Monoclinic Cd2Hg8Se3STe6 from first principles

This crystal was built from CdHg4Se2Te3 (R3m; itself made from HgTe by substitution) by replacing 25% of the Se by S in an ordered pattern.

How was it computed?
We optimised the atoms and lattice with plane-wave r2SCAN in VASP, keeping the symmetry. For comparison we relaxed it with PBEsol (VASP) and the machine-learned potential PET-MAD-S 1.6.

Computing times, on virtual CPUs of a shared AMD EPYC server
Method | k-points | One run
r2SCAN (VASP) | 5×3×1 | not given
r2SCAN (GPAW) | 5×3×1 | 50 min on 8 CPUs
PBEsol (VASP) | 5×3×1 | not given
HSE06 (VASP) | 3×2×1 | not given
PET-MAD-S 1.6 | n/a | under 1 s on 1 CPU
One run is the wall time to compute the 20-atom cell from scratch, at fixed geometry with those k-points, plus any analysis of its bands, orbitals and charges, which differs between methods.

The formation energy's elemental references include the S8 molecule.

Where are the atoms?
The crystal is monoclinic (Pm). Its primitive cell in POSCAR format:
Cd2Hg8Se3STe6
1.0
-2.2686 -3.9293 0
-6.7715 3.9095 -0.0117
2.2333 -1.2894 -18.4504
S Se Cd Te Hg
1 3 2 6 8
Direct
0 0.0463 0.144
0.5 0.549 0.1458
0.5 0.1519 0.9609
0 0.6531 0.958
0 0.1997 0.6057
0.5 0.705 0.604
0 0.8494 0.5465
0.5 0.3505 0.551
0.5 0.9505 0.3382
0 0.4433 0.3386
0 0.2509 0.759
0.5 0.7536 0.7572
0 0.999 0.0031
0.5 0.5013 0.0006
0.5 0.1048 0.8168
0 0.605 0.8133
0 0.7968 0.3921
0.5 0.3027 0.3984
0.5 0.9044 0.1839
0 0.3826 0.183

What is known of its stability?
At 0 K, PET-MAD-S 1.6 finds no imaginary vibration in a supercell of 80 atoms.

What does the calculation predict?
Formation energy (eV/atom): r2SCAN gives −0.259, PBEsol gives −0.190, PET-MAD-S 1.6 gives −0.282
Volume per atom (Å³): r2SCAN gives 32.73, PBEsol gives 31.87, PET-MAD-S 1.6 gives 32.71
Bulk modulus (GPa): PET-MAD-S 1.6 gives 41

It has no band gap in r2SCAN.